Cubic Tm3Ni6Si2 from first principles

The starting structure is Materials Project mp-1192110.

Method
VASP relaxed the atoms and the lattice in PBE, with PBE PAW potentials (Si, Ni_pv, Tm_3), a 520 eV cutoff, Gaussian smearing of 0.1 eV and 4×4×4 k-points along the computed cell's own vectors. The spins are collinear and spin–orbit coupling is left out, so no moment has an orbital part. An atom's moment is the part within a sphere round it, so the atoms' moments needn't add up to the cell's.

Computing times, on virtual CPUs of a shared server
Method | k-points | Work | Runs | Total CPU time
PBE (VASP) | 4×4×4 | 1 cell of 22 atoms, relaxed | 4 | 3.5 h
A total includes any relaxation, mostly from another method's geometry, and further runs for band edges, spin states, other properties or references, whose cells and meshes can differ.

The 4f electrons of Tm are frozen in the core, as in Tm³⁺, so no computed moment includes theirs. By Hund's rules the free ion has 7 μB, from spin and orbit together, and a crystal's field can lower that. The PBE formation energy is against the pure elements, each relaxed by the same method, and has no fitted corrections. In a test on known compounds, such values lay typically 0.05 eV per atom from measured enthalpies, and over 0.18 in one case of ten. It doesn't show whether the crystal is stable against other compounds.

Structure
The crystal is cubic (Im-3m). Its 22-atom cell in POSCAR format:
Tm3Ni6Si2
1.0
-4.3449 4.3449 4.3449
4.3449 -4.3449 4.3449
4.3449 4.3449 -4.3449
Si Ni Tm
4 12 6
Direct
0 0 0.5
0 0.5 0
0.5 0 0
0.5 0.5 0.5
0.3303 0.3303 0.6605
0.6697 0 0.3303
0 0.6697 0.3303
0.6697 0.3303 0
0.3303 0.6605 0.3303
0 0.3303 0.6697
0.3303 0.6697 0
0.3303 0 0.6697
0.6605 0.3303 0.3303
0.6697 0.6697 0.3395
0.6697 0.3395 0.6697
0.3395 0.6697 0.6697
0.714 0.714 0
0.286 0 0.286
0 0.286 0.286
0.286 0.286 0
0.714 0 0.714
0 0.714 0.714

Spin moments in μB, without the 4f electrons of Tm, in the same order of atoms:
PBE: 0.00 0.00 0.00 0.00 0.00 0.00 0.00 0.00 0.00 0.00 0.00 0.00 0.00 0.00 0.00 0.00 0.00 0.00 0.00 0.00 0.00 0.00

Results
Net spin moment of the 22-atom cell, without the 4f electrons of Tm: PBE gives 0.00 μB
Formation energy: PBE gives −0.692 eV/atom
Volume: PBE gives 14.91 Å³ per atom

In PBE the state given has no atom with a moment of 0.1 μB or more, and no gap or one of under 0.1 eV. Its spins started with sizes of 1.5 μB on Ni. The crystal was first relaxed from a start with parallel spins, and two other patterns of signs were then tried at that geometry. Both ended with much the same moments as the first. An order that wasn't tried may lie lower. The relaxation kept the symmetry of the atoms and their starting spins. Any distortions of under 0.02 Å were then averaged out.